Relaxed structures: Mg3ZnCd

Hydrostatic pressure was applied to Mg3ZnCd. The atoms and the lattice relaxed at each pressure.

Mg3ZnCd (Imm2), relaxed in PBEsol (our DFT code):
{"group": "Imm2", "cell": {"a": 4.59, "b": 7.911, "c": 5.664}, "sites": [["Cd", "2b", 0, 0.5, 0.2236], ["Mg", "2a", 0, 0, 0.0123], ["Mg", "4d", 0, 0.192, 0.5009], ["Zn", "2b", 0, 0.5, 0.7623]]}

Mg3ZnCd (Imm2), relaxed in rMS-RPBEl (VASP):
{"group": "Imm2", "cell": {"a": 4.644, "b": 8.007, "c": 5.763}, "sites": [["Cd", "2b", 0, 0.5, 0.2226], ["Mg", "2a", 0, 0, 0.0117], ["Mg", "4d", 0, 0.1927, 0.5012], ["Zn", "2b", 0, 0.5, 0.7633]]}

Mg3ZnCd (Imm2), relaxed in HSE06 (our DFT code):
{"group": "Imm2", "cell": {"a": 4.642, "b": 8.037, "c": 5.719}, "sites": [["Cd", "2b", 0, 0.5, 0.2258], ["Mg", "2a", 0, 0, 0.0113], ["Mg", "4d", 0, 0.1904, 0.5005], ["Zn", "2b", 0, 0.5, 0.7619]]}

Mg3ZnCd (Imm2), relaxed in HSEsol (our DFT code):
{"group": "Imm2", "cell": {"a": 4.596, "b": 7.976, "c": 5.65}, "sites": [["Cd", "2b", 0, 0.5, 0.2258], ["Mg", "2a", 0, 0, 0.011], ["Mg", "4d", 0, 0.1907, 0.5005], ["Zn", "2b", 0, 0.5, 0.7622]]}

Mg3ZnCd (Imm2), at 0.5 GPa, relaxed in r2SCAN (our DFT code):
{"group": "Imm2", "cell": {"a": 4.599, "b": 7.916, "c": 5.652}, "sites": [["Cd", "2b", 0, 0.5, 0.2243], ["Mg", "2a", 0, 0, 0.0126], ["Mg", "4d", 0, 0.1912, 0.5008], ["Zn", "2b", 0, 0.5, 0.7615]]}

Mg3ZnCd (Imm2), at 0.5 GPa, relaxed in PBEsol (our DFT code):
{"group": "Imm2", "cell": {"a": 4.576, "b": 7.878, "c": 5.646}, "sites": [["Cd", "2b", 0, 0.5, 0.2237], ["Mg", "2a", 0, 0, 0.0123], ["Mg", "4d", 0, 0.1919, 0.5009], ["Zn", "2b", 0, 0.5, 0.7623]]}

Mg3ZnCd (Imm2), at 0.5 GPa, relaxed in rMS-RPBEl (VASP):
{"group": "Imm2", "cell": {"a": 4.624, "b": 7.971, "c": 5.749}, "sites": [["Cd", "2b", 0, 0.5, 0.2226], ["Mg", "2a", 0, 0, 0.0116], ["Mg", "4d", 0, 0.1927, 0.501], ["Zn", "2b", 0, 0.5, 0.7638]]}

Mg3ZnCd (Imm2), at 0.5 GPa, relaxed in HSE06 (our DFT code):
{"group": "Imm2", "cell": {"a": 4.626, "b": 8.0, "c": 5.701}, "sites": [["Cd", "2b", 0, 0.5, 0.2258], ["Mg", "2a", 0, 0, 0.0114], ["Mg", "4d", 0, 0.1904, 0.5004], ["Zn", "2b", 0, 0.5, 0.7619]]}

Mg3ZnCd (Imm2), at 0.5 GPa, relaxed in HSEsol (our DFT code):
{"group": "Imm2", "cell": {"a": 4.582, "b": 7.942, "c": 5.634}, "sites": [["Cd", "2b", 0, 0.5, 0.2257], ["Mg", "2a", 0, 0, 0.011], ["Mg", "4d", 0, 0.1907, 0.5005], ["Zn", "2b", 0, 0.5, 0.7622]]}

Mg3ZnCd (Imm2), at 1 GPa, relaxed in r2SCAN (our DFT code):
{"group": "Imm2", "cell": {"a": 4.586, "b": 7.884, "c": 5.636}, "sites": [["Cd", "2b", 0, 0.5, 0.2243], ["Mg", "2a", 0, 0, 0.0126], ["Mg", "4d", 0, 0.1912, 0.5008], ["Zn", "2b", 0, 0.5, 0.7615]]}

Mg3ZnCd (Imm2), at 1 GPa, relaxed in PBEsol (our DFT code):
{"group": "Imm2", "cell": {"a": 4.563, "b": 7.847, "c": 5.629}, "sites": [["Cd", "2b", 0, 0.5, 0.2237], ["Mg", "2a", 0, 0, 0.0122], ["Mg", "4d", 0, 0.1919, 0.5009], ["Zn", "2b", 0, 0.5, 0.7623]]}

Mg3ZnCd (Imm2), at 1 GPa, relaxed in rMS-RPBEl (VASP):
{"group": "Imm2", "cell": {"a": 4.608, "b": 7.932, "c": 5.73}, "sites": [["Cd", "2b", 0, 0.5, 0.2227], ["Mg", "2a", 0, 0, 0.0114], ["Mg", "4d", 0, 0.1927, 0.5007], ["Zn", "2b", 0, 0.5, 0.7645]]}

Mg3ZnCd (Imm2), at 1 GPa, relaxed in HSE06 (our DFT code):
{"group": "Imm2", "cell": {"a": 4.611, "b": 7.966, "c": 5.684}, "sites": [["Cd", "2b", 0, 0.5, 0.2258], ["Mg", "2a", 0, 0, 0.0114], ["Mg", "4d", 0, 0.1904, 0.5004], ["Zn", "2b", 0, 0.5, 0.7619]]}

Mg3ZnCd (Imm2), at 1 GPa, relaxed in HSEsol (our DFT code):
{"group": "Imm2", "cell": {"a": 4.567, "b": 7.909, "c": 5.619}, "sites": [["Cd", "2b", 0, 0.5, 0.2257], ["Mg", "2a", 0, 0, 0.011], ["Mg", "4d", 0, 0.1907, 0.5005], ["Zn", "2b", 0, 0.5, 0.7622]]}

Mg3ZnCd (Imm2), at 1.5 GPa, relaxed in r2SCAN (our DFT code):
{"group": "Imm2", "cell": {"a": 4.573, "b": 7.854, "c": 5.621}, "sites": [["Cd", "2b", 0, 0.5, 0.2243], ["Mg", "2a", 0, 0, 0.0125], ["Mg", "4d", 0, 0.1912, 0.5008], ["Zn", "2b", 0, 0.5, 0.7615]]}

Mg3ZnCd (Imm2), at 1.5 GPa, relaxed in PBEsol (our DFT code):
{"group": "Imm2", "cell": {"a": 4.55, "b": 7.817, "c": 5.612}, "sites": [["Cd", "2b", 0, 0.5, 0.2238], ["Mg", "2a", 0, 0, 0.0122], ["Mg", "4d", 0, 0.1918, 0.5009], ["Zn", "2b", 0, 0.5, 0.7622]]}

Mg3ZnCd (Imm2), at 1.5 GPa, relaxed in rMS-RPBEl (VASP):
{"group": "Imm2", "cell": {"a": 4.593, "b": 7.889, "c": 5.713}, "sites": [["Cd", "2b", 0, 0.5, 0.223], ["Mg", "2a", 0, 0, 0.0109], ["Mg", "4d", 0, 0.1928, 0.4998], ["Zn", "2b", 0, 0.5, 0.7664]]}

Mg3ZnCd (Imm2), at 1.5 GPa, relaxed in HSE06 (our DFT code):
{"group": "Imm2", "cell": {"a": 4.596, "b": 7.933, "c": 5.668}, "sites": [["Cd", "2b", 0, 0.5, 0.2258], ["Mg", "2a", 0, 0, 0.0114], ["Mg", "4d", 0, 0.1905, 0.5004], ["Zn", "2b", 0, 0.5, 0.762]]}

Mg3ZnCd (Imm2), at 1.5 GPa, relaxed in HSEsol (our DFT code):
{"group": "Imm2", "cell": {"a": 4.553, "b": 7.878, "c": 5.605}, "sites": [["Cd", "2b", 0, 0.5, 0.2257], ["Mg", "2a", 0, 0, 0.0111], ["Mg", "4d", 0, 0.1907, 0.5005], ["Zn", "2b", 0, 0.5, 0.7623]]}

Mg3ZnCd (Imm2), at 2 GPa, relaxed in r2SCAN (our DFT code):
{"group": "Imm2", "cell": {"a": 4.56, "b": 7.826, "c": 5.606}, "sites": [["Cd", "2b", 0, 0.5, 0.2243], ["Mg", "2a", 0, 0, 0.0125], ["Mg", "4d", 0, 0.1912, 0.5008], ["Zn", "2b", 0, 0.5, 0.7616]]}

Mg3ZnCd (Imm2), at 2 GPa, relaxed in PBEsol (our DFT code):
{"group": "Imm2", "cell": {"a": 4.538, "b": 7.788, "c": 5.597}, "sites": [["Cd", "2a", 0, 0, 0.2238], ["Mg", "2b", 0, 0.5, 0.0122], ["Mg", "4d", 0, 0.3082, 0.5009], ["Zn", "2a", 0, 0, 0.7622]]}

Mg3ZnCd (Imm2), at 2 GPa, relaxed in rMS-RPBEl (VASP):
{"group": "Imm2", "cell": {"a": 4.579, "b": 7.864, "c": 5.699}, "sites": [["Cd", "2b", 0, 0.5, 0.2231], ["Mg", "2a", 0, 0, 0.011], ["Mg", "4d", 0, 0.1927, 0.4997], ["Zn", "2b", 0, 0.5, 0.7665]]}

Mg3ZnCd (Imm2), at 2 GPa, relaxed in HSE06 (our DFT code):
{"group": "Imm2", "cell": {"a": 4.582, "b": 7.901, "c": 5.653}, "sites": [["Cd", "2b", 0, 0.5, 0.2258], ["Mg", "2a", 0, 0, 0.0114], ["Mg", "4d", 0, 0.1905, 0.5004], ["Zn", "2b", 0, 0.5, 0.762]]}

Mg3ZnCd (Imm2), at 2 GPa, relaxed in HSEsol (our DFT code):
{"group": "Imm2", "cell": {"a": 4.54, "b": 7.848, "c": 5.592}, "sites": [["Cd", "2b", 0, 0.5, 0.2257], ["Mg", "2a", 0, 0, 0.0111], ["Mg", "4d", 0, 0.1907, 0.5005], ["Zn", "2b", 0, 0.5, 0.7623]]}
